Crystal record: Sr4Gd2Pt6O13 (Fmmm)

The starting structure is that of Ba4La2Cu6O13 (Fmmm), with La replaced by Gd, Cu replaced by Pt, and Ba replaced by Sr.

Method
VASP relaxed the atoms and the lattice in PBE+U, with PBE PAW potentials (O, Sr_sv, Gd, Pt), a 520 eV cutoff, Gaussian smearing of 0.05 eV, U = 6 eV on Gd f and 4×4×4 k-points along the computed cell's own vectors. The spins are collinear and spin–orbit coupling is left out, so no moment has an orbital part. An atom's moment is the part within a sphere round it, so the atoms' moments needn't add up to the cell's. In a test, a search of spin orders like the one below ended with antiparallel spins for three in four known antiferromagnets, and with parallel ones for seven in eight ferromagnets.

Computing times, on virtual CPUs of a shared Intel Xeon server
Method | k-points | Work | Runs | Total CPU time
PBE+U (VASP) | 4×4×4 | 1 cell of 25 atoms, relaxed | 6 | 18 h
A total includes any relaxation, mostly from another method's geometry, and further runs for band edges, spin states, other properties or references, whose cells and meshes can differ.

A machine-learned potential finds that the relaxed structure, once disturbed, distorts and gains about 36 meV per atom or more. The PBE+U formation energy is against the pure elements, each relaxed by the same method. It includes the fitted corrections of Wang et al. (2021) that the Materials Project uses: −0.687 eV for each O. In a test on known compounds, such values lay typically 0.05 eV per atom from measured enthalpies, and over 0.18 in one case of ten. It doesn't show whether the crystal is stable against other compounds.

Results
Net spin moment of the 25-atom cell: PBE+U gives 14.04 μB
Formation energy: PBE+U gives −1.913 eV/atom
Volume: PBE+U gives 16.11 Å³ per atom

In PBE+U the state given has parallel spins, and no gap or one of under 0.1 eV. Its spins started with sizes of 7 μB on Gd. The crystal was first relaxed from a start with parallel spins, and one other pattern of signs was then tried at that geometry. The first state is the one given. The other had antiparallel spins that cancel, and lay within 1 meV per atom of Gd of it, above or below. So small a difference leaves the true order open. The relaxation kept the symmetry of the atoms and their starting spins. Any distortions of under 0.02 Å were then averaged out.

Structure
The crystal is orthorhombic, Fmmm (No. 69), with a = 7.753 Å, b = 7.804 Å, c = 26.634 Å. These and the sites are of the conventional cell, and the computed one has 25 atoms.

Element | Site | Position | Spin moment in PBE+U (μB)
O | 8i | 0, 0, 0.3056 | −0.01
O | 8i | 0, 0, 0.1960 | −0.01
O | 16j | 1/4, 1/4, 0.1949 | −0.01
O | 16n | 0.2136, 0, 0.0737 | 0.00
O | 4b | 0, 0, 1/2 | 0.00
Sr | 16m | 0, 0.2698, 0.0769 | 0.00
Gd | 8c | 0, 1/4, 1/4 | 6.84
Pt | 16n | 0.2496, 0, 0.1789 | 0.00
Pt | 8g | 0.1718, 0, 0 | 0.00